Relaxed structures: MoNiP

In MoNiP, one Ni atom in 9 was replaced by Co, Cu or Pt. All runs used one cell of 27 atoms, in which the atoms and the lattice relaxed.

Co substituting for Ni in MoNiP (P-62m), 1 in 9, relaxed in PBEsol:
27
Lattice="2.8856 4.9981 -3.7257 2.893 -5.0021 -3.7254 -5.7785 0.0044 -3.7254" pbc="T T T"
P -0.005 -0.009 -9.294
Co -0.73 -1.265 -7.45
P -0.004 -3.31 -7.448
P -2.864 -1.658 -7.448
Ni 1.449 -0.013 -7.448
Ni -0.735 1.249 -7.448
P 2.887 1.664 -7.445
P -0.003 3.333 -7.445
Mo -1.687 -2.922 -5.577
Mo 1.202 -2.075 -5.583
Mo -2.398 0.003 -5.583
P -0.009 -0.015 -5.605
Mo 3.386 -0.007 -5.595
Mo 1.196 2.071 -5.586
Mo -1.699 2.928 -5.595
Ni 2.173 -3.742 -3.722
Ni -0.722 -1.25 -3.72
Ni -4.327 0.011 -3.722
Ni 1.45 -0.005 -3.73
Ni -0.73 1.253 -3.73
P 2.884 1.664 -3.736
P -0.001 3.33 -3.736
Ni 2.167 3.753 -3.732
Mo 1.207 -2.072 -1.861
Mo -2.398 0.009 -1.861
P 0.002 0.003 -1.865
Mo 1.197 2.074 -1.876

Cu substituting for Ni in MoNiP (P-62m), 1 in 9, relaxed in PBEsol:
27
Lattice="2.916 5.0507 -3.6851 2.9038 -5.044 -3.6855 -5.8201 -0.0072 -3.6855" pbc="T T T"
P 0.009 0.016 -9.247
P 2.909 -1.676 -7.352
Cu -0.71 -1.23 -7.372
Ni 1.459 0.014 -7.373
Ni -0.717 1.271 -7.373
P -2.906 1.681 -7.352
Mo -1.71 -2.962 -5.567
Mo 1.205 -2.081 -5.538
Mo -2.405 0.003 -5.538
P 0.019 0.033 -5.498
Mo 3.405 0.015 -5.516
Mo 1.215 2.105 -5.524
Mo -1.689 2.957 -5.516
Ni 2.158 -3.8 -3.694
P -0.012 -3.364 -3.7
P -2.908 -1.692 -3.7
P 2.861 -1.694 -3.692
Ni -0.733 -1.27 -3.695
Ni -4.369 -0.031 -3.694
Ni 1.452 0.01 -3.674
Ni -0.717 1.263 -3.674
P -2.897 1.631 -3.692
Ni 2.18 3.776 -3.672
Mo 1.192 -2.096 -1.846
Mo -2.412 -0.016 -1.846
P -0.004 -0.007 -1.841
Mo 1.207 2.09 -1.808

Pt substituting for Ni in MoNiP (P-62m), 1 in 9, relaxed in PBEsol:
27
Lattice="2.9265 5.0688 -3.7537 2.8736 -5.038 -3.7533 -5.7999 -0.0304 -3.7533" pbc="T T T"
P 0.019 0.033 -9.454
P 2.881 -1.665 -7.512
Pt -0.751 -1.3 -7.515
Ni 1.473 0.03 -7.502
Ni -0.71 1.291 -7.502
P -2.883 1.662 -7.512
Mo 3.399 0.041 -5.657
Mo -1.664 2.964 -5.657
Mo -1.722 -2.982 -5.602
Mo 1.204 -2.071 -5.616
Mo -2.395 0.007 -5.616
P 0.029 0.051 -5.564
Mo 1.223 2.119 -5.617
Ni 2.141 -3.787 -3.769
Ni -4.35 -0.039 -3.769
Ni 2.189 3.791 -3.758
P -0.025 -3.36 -3.75
P -2.897 -1.701 -3.75
P 2.778 -1.698 -3.749
Ni -0.732 -1.268 -3.741
Ni 1.463 0.024 -3.743
Ni -0.71 1.279 -3.743
P -2.86 1.557 -3.749
Mo 1.198 -2.091 -1.866
Mo -2.409 -0.008 -1.866
P -0.006 -0.01 -1.878
Mo 1.194 2.068 -1.916
